Relaxed structures: Cd3HgS2Se2

Biaxial strain was applied to Cd3HgS2Se2 in the (10-10) plane. Positive strain is tensile. Indices refer to the conventional cell of the ordered crystal (R3m). The atoms and the rest of the lattice relaxed, so that the only stress is the imposed one.

Cd3HgS2Se2 (R3m), relaxed in r2SCANh (our DFT code):
{"group": "R3m", "cell": {"a": 4.247, "c": 41.617}, "sites": [["Cd", "3a", 0, 0, 0.0032], ["Cd", "3a", 0, 0, 0.2499], ["Cd", "3a", 0, 0, 0.497], ["Hg", "3a", 0, 0, 0.7499], ["S", "3a", 0, 0, 0.4359], ["S", "3a", 0, 0, 0.6882], ["Se", "3a", 0, 0, 0.1864], ["Se", "3a", 0, 0, 0.9394]]}

Cd3HgS2Se2 (R3m), relaxed in optB88-vdW (CP2K):
{"group": "R3m", "cell": {"a": 4.313, "c": 42.229}, "sites": [["Cd", "3a", 0, 0, 0.0032], ["Cd", "3a", 0, 0, 0.25], ["Cd", "3a", 0, 0, 0.497], ["Hg", "3a", 0, 0, 0.7498], ["S", "3a", 0, 0, 0.4362], ["S", "3a", 0, 0, 0.6879], ["Se", "3a", 0, 0, 0.1864], ["Se", "3a", 0, 0, 0.9394]]}

Cd3HgS2Se2 (R3m), +1% biaxial strain in the (10-10) plane, relaxed in r2SCAN (our DFT code):
{"group": "Cm", "cell": {"a": 7.289, "b": 4.299, "c": 14.269, "beta": 100.45}, "sites": [["Cd", "2a", 0.0025, 0.5, 0.5094], ["Cd", "2a", 0.2489, 0.5, 0.2507], ["Cd", "2a", 0.496, 0.5, 0.9911], ["Hg", "2a", 0.2494, 0, 0.7509], ["S", "2a", 0.0651, 0.5, 0.6913], ["S", "2a", 0.3124, 0, 0.935], ["Se", "2a", 0.0611, 0, 0.1814], ["Se", "2a", 0.3147, 0.5, 0.4403]]}

Cd3HgS2Se2 (R3m), +1% biaxial strain in the (10-10) plane, relaxed in PBEsol (our DFT code):
{"group": "Cm", "cell": {"a": 7.225, "b": 4.26, "c": 14.147, "beta": 100.43}, "sites": [["Cd", "2a", 0.0041, 0, 0.0091], ["Cd", "2a", 0.251, 0, 0.7492], ["Cd", "2a", 0.4974, 0, 0.4903], ["Hg", "2a", 0.2505, 0.5, 0.2493], ["S", "2a", 0.1877, 0.5, 0.0653], ["S", "2a", 0.4349, 0, 0.3085], ["Se", "2a", 0.1853, 0, 0.5597], ["Se", "2a", 0.4389, 0.5, 0.8187]]}

Cd3HgS2Se2 (R3m), +1% biaxial strain in the (10-10) plane, relaxed in r2SCANh (our DFT code):
{"group": "Cm", "cell": {"a": 7.274, "b": 4.289, "c": 14.246, "beta": 100.43}, "sites": [["Cd", "2a", 0.004, 0, 0.009], ["Cd", "2a", 0.2511, 0, 0.7493], ["Cd", "2a", 0.4975, 0, 0.4905], ["Hg", "2a", 0.2506, 0.5, 0.2491], ["S", "2a", 0.1877, 0.5, 0.0653], ["S", "2a", 0.4349, 0, 0.3085], ["Se", "2a", 0.1853, 0, 0.5596], ["Se", "2a", 0.4389, 0.5, 0.8187]]}

Cd3HgS2Se2 (R3m), +1% biaxial strain in the (10-10) plane, relaxed in optB88-vdW (CP2K):
{"group": "Cm", "cell": {"a": 7.386, "b": 4.357, "c": 14.456, "beta": 100.45}, "sites": [["Cd", "2a", 0.0041, 0, 0.009], ["Cd", "2a", 0.251, 0, 0.7494], ["Cd", "2a", 0.4974, 0, 0.4907], ["Hg", "2a", 0.2507, 0.5, 0.2489], ["S", "2a", 0.1873, 0.5, 0.0642], ["S", "2a", 0.4353, 0, 0.3092], ["Se", "2a", 0.1852, 0, 0.5598], ["Se", "2a", 0.4389, 0.5, 0.8187]]}

Cd3HgS2Se2 (R3m), +2% biaxial strain in the (10-10) plane, relaxed in r2SCAN (our DFT code):
{"group": "Cm", "cell": {"a": 7.209, "b": 4.341, "c": 14.428, "beta": 100.87}, "sites": [["Cd", "2a", 0.0049, 0, 0.0084], ["Cd", "2a", 0.2522, 0, 0.7489], ["Cd", "2a", 0.4981, 0, 0.4902], ["Hg", "2a", 0.2511, 0.5, 0.2484], ["S", "2a", 0.1871, 0.5, 0.0656], ["S", "2a", 0.4339, 0, 0.3093], ["Se", "2a", 0.1843, 0, 0.5602], ["Se", "2a", 0.4385, 0.5, 0.819]]}

Cd3HgS2Se2 (R3m), +2% biaxial strain in the (10-10) plane, relaxed in PBEsol (our DFT code):
{"group": "Cm", "cell": {"a": 7.145, "b": 4.302, "c": 14.305, "beta": 100.85}, "sites": [["Cd", "2a", 0.0051, 0, 0.0085], ["Cd", "2a", 0.2522, 0, 0.7487], ["Cd", "2a", 0.4979, 0, 0.4899], ["Hg", "2a", 0.2509, 0.5, 0.2487], ["S", "2a", 0.1873, 0.5, 0.0658], ["S", "2a", 0.4338, 0, 0.3091], ["Se", "2a", 0.1843, 0, 0.5602], ["Se", "2a", 0.4385, 0.5, 0.8191]]}

Cd3HgS2Se2 (R3m), +2% biaxial strain in the (10-10) plane, relaxed in HSE06 (our DFT code):
{"group": "Cm", "cell": {"a": 7.225, "b": 4.343, "c": 14.446, "beta": 100.73}, "sites": [["Cd", "2a", 0.0018, 0.5, 0.5099], ["Cd", "2a", 0.2479, 0.5, 0.2511], ["Cd", "2a", 0.4952, 0.5, 0.9915], ["Hg", "2a", 0.2493, 0, 0.7514], ["S", "2a", 0.0661, 0.5, 0.6911], ["S", "2a", 0.3126, 0, 0.9338], ["Se", "2a", 0.0616, 0, 0.1811], ["Se", "2a", 0.3155, 0.5, 0.44]]}

Cd3HgS2Se2 (R3m), +2% biaxial strain in the (10-10) plane, relaxed in r2SCANh (our DFT code):
{"group": "Cm", "cell": {"a": 7.195, "b": 4.332, "c": 14.405, "beta": 100.85}, "sites": [["Cd", "2a", 0.0019, 0.5, 0.5099], ["Cd", "2a", 0.2478, 0.5, 0.2512], ["Cd", "2a", 0.4951, 0.5, 0.9916], ["Hg", "2a", 0.2489, 0, 0.7515], ["S", "2a", 0.0662, 0.5, 0.6909], ["S", "2a", 0.3129, 0, 0.9341], ["Se", "2a", 0.0616, 0, 0.1809], ["Se", "2a", 0.3157, 0.5, 0.4399]]}

Cd3HgS2Se2 (R3m), +2% biaxial strain in the (10-10) plane, relaxed in optB88-vdW (CP2K):
{"group": "Cm", "cell": {"a": 7.302, "b": 4.4, "c": 14.618, "beta": 100.88}, "sites": [["Cd", "2a", 0.0047, 0, 0.0085], ["Cd", "2a", 0.2524, 0, 0.7489], ["Cd", "2a", 0.4979, 0, 0.4903], ["Hg", "2a", 0.2514, 0.5, 0.2483], ["S", "2a", 0.1866, 0.5, 0.0648], ["S", "2a", 0.4343, 0, 0.3099], ["Se", "2a", 0.1842, 0, 0.5603], ["Se", "2a", 0.4386, 0.5, 0.8191]]}

Cd3HgS2Se2 (R3m), +3% biaxial strain in the (10-10) plane, relaxed in r2SCAN (our DFT code):
{"group": "Cm", "cell": {"a": 7.13, "b": 4.384, "c": 14.587, "beta": 101.3}, "sites": [["Cd", "2a", 0.0058, 0, 0.0078], ["Cd", "2a", 0.2533, 0, 0.7485], ["Cd", "2a", 0.4987, 0, 0.4899], ["Hg", "2a", 0.2514, 0.5, 0.2479], ["S", "2a", 0.1866, 0.5, 0.0661], ["S", "2a", 0.4328, 0, 0.3099], ["Se", "2a", 0.1834, 0, 0.5606], ["Se", "2a", 0.438, 0.5, 0.8194]]}

Cd3HgS2Se2 (R3m), +3% biaxial strain in the (10-10) plane, relaxed in PBEsol (our DFT code):
{"group": "Cm", "cell": {"a": 7.066, "b": 4.344, "c": 14.464, "beta": 101.32}, "sites": [["Cd", "2a", 0.0015, 0.5, 0.5106], ["Cd", "2a", 0.2467, 0.5, 0.2517], ["Cd", "2a", 0.4942, 0.5, 0.992], ["Hg", "2a", 0.2487, 0, 0.7519], ["S", "2a", 0.0672, 0.5, 0.6904], ["S", "2a", 0.3132, 0, 0.9336], ["Se", "2a", 0.0619, 0, 0.1805], ["Se", "2a", 0.3166, 0.5, 0.4394]]}

Cd3HgS2Se2 (R3m), +3% biaxial strain in the (10-10) plane, relaxed in HSE06 (our DFT code):
{"group": "Cm", "cell": {"a": 7.153, "b": 4.386, "c": 14.602, "beta": 101.07}, "sites": [["Cd", "2a", 0.0056, 0, 0.008], ["Cd", "2a", 0.2531, 0, 0.7485], ["Cd", "2a", 0.4989, 0, 0.4897], ["Hg", "2a", 0.2508, 0.5, 0.2481], ["S", "2a", 0.187, 0.5, 0.0667], ["S", "2a", 0.433, 0, 0.3093], ["Se", "2a", 0.1837, 0, 0.5604], ["Se", "2a", 0.4379, 0.5, 0.8193]]}

Cd3HgS2Se2 (R3m), +3% biaxial strain in the (10-10) plane, relaxed in r2SCANh (our DFT code):
{"group": "Cm", "cell": {"a": 7.117, "b": 4.374, "c": 14.563, "beta": 101.27}, "sites": [["Cd", "2a", 0.0012, 0.5, 0.5102], ["Cd", "2a", 0.2468, 0.5, 0.2516], ["Cd", "2a", 0.4943, 0.5, 0.9921], ["Hg", "2a", 0.2485, 0, 0.7521], ["S", "2a", 0.0672, 0.5, 0.6904], ["S", "2a", 0.3134, 0, 0.9336], ["Se", "2a", 0.0621, 0, 0.1806], ["Se", "2a", 0.3165, 0.5, 0.4394]]}

Cd3HgS2Se2 (R3m), +3% biaxial strain in the (10-10) plane, relaxed in optB88-vdW (CP2K):
{"group": "Cm", "cell": {"a": 7.221, "b": 4.443, "c": 14.78, "beta": 101.32}, "sites": [["Cd", "2a", 0.0052, 0, 0.008], ["Cd", "2a", 0.253, 0, 0.7484], ["Cd", "2a", 0.4994, 0, 0.49], ["Hg", "2a", 0.2517, 0.5, 0.2478], ["S", "2a", 0.1858, 0.5, 0.0653], ["S", "2a", 0.4332, 0, 0.3105], ["Se", "2a", 0.184, 0, 0.5607], ["Se", "2a", 0.4377, 0.5, 0.8194]]}

Cd3HgS2Se2 (R3m), +3% biaxial strain in the (10-10) plane, other dimensions held, relaxed in r2SCAN (our DFT code):
{"group": "Cm", "cell": {"a": 7.372, "b": 4.384, "c": 14.52, "beta": 99.74}, "sites": [["Cd", "2a", 0.0017, 0.5, 0.5092], ["Cd", "2a", 0.2479, 0.5, 0.2507], ["Cd", "2a", 0.4948, 0.5, 0.9915], ["Hg", "2a", 0.2493, 0, 0.7512], ["S", "2a", 0.0658, 0.5, 0.6907], ["S", "2a", 0.3125, 0, 0.9347], ["Se", "2a", 0.0621, 0, 0.1817], ["Se", "2a", 0.316, 0.5, 0.4403]]}

Cd3HgS2Se2 (R3m), +3% biaxial strain in the (10-10) plane, other dimensions held, relaxed in PBEsol (our DFT code):
{"group": "Cm", "cell": {"a": 7.306, "b": 4.344, "c": 14.397, "beta": 99.74}, "sites": [["Cd", "2a", 0.0019, 0.5, 0.5096], ["Cd", "2a", 0.2479, 0.5, 0.2508], ["Cd", "2a", 0.4946, 0.5, 0.9913], ["Hg", "2a", 0.2494, 0, 0.7509], ["S", "2a", 0.0659, 0.5, 0.691], ["S", "2a", 0.3122, 0, 0.9344], ["Se", "2a", 0.062, 0, 0.1816], ["Se", "2a", 0.3161, 0.5, 0.4404]]}

Cd3HgS2Se2 (R3m), +3% biaxial strain in the (10-10) plane, other dimensions held, relaxed in HSE06 (our DFT code):
{"group": "Cm", "cell": {"a": 7.375, "b": 4.386, "c": 14.544, "beta": 99.73}, "sites": [["Cd", "2a", 0.0017, 0.5, 0.5094], ["Cd", "2a", 0.2479, 0.5, 0.2507], ["Cd", "2a", 0.4949, 0.5, 0.9914], ["Hg", "2a", 0.2498, 0, 0.7511], ["S", "2a", 0.0658, 0.5, 0.6912], ["S", "2a", 0.312, 0, 0.934], ["Se", "2a", 0.062, 0, 0.1817], ["Se", "2a", 0.3158, 0.5, 0.4405]]}

Cd3HgS2Se2 (R3m), +3% biaxial strain in the (10-10) plane, other dimensions held, relaxed in r2SCANh (our DFT code):
{"group": "Cm", "cell": {"a": 7.356, "b": 4.374, "c": 14.497, "beta": 99.74}, "sites": [["Cd", "2a", 0.0017, 0.5, 0.5093], ["Cd", "2a", 0.2479, 0.5, 0.2507], ["Cd", "2a", 0.4948, 0.5, 0.9914], ["Hg", "2a", 0.2493, 0, 0.7512], ["S", "2a", 0.0659, 0.5, 0.691], ["S", "2a", 0.3124, 0, 0.9343], ["Se", "2a", 0.0621, 0, 0.1816], ["Se", "2a", 0.316, 0.5, 0.4404]]}

Cd3HgS2Se2 (R3m), +3% biaxial strain in the (10-10) plane, other dimensions held, relaxed in optB88-vdW (CP2K):
{"group": "Cm", "cell": {"a": 7.471, "b": 4.443, "c": 14.711, "beta": 99.75}, "sites": [["Cd", "2a", 0.0012, 0.5, 0.5092], ["Cd", "2a", 0.2477, 0.5, 0.2507], ["Cd", "2a", 0.4953, 0.5, 0.9914], ["Hg", "2a", 0.2493, 0, 0.7512], ["S", "2a", 0.0657, 0.5, 0.6902], ["S", "2a", 0.3132, 0, 0.9354], ["Se", "2a", 0.062, 0, 0.1817], ["Se", "2a", 0.3156, 0.5, 0.4403]]}
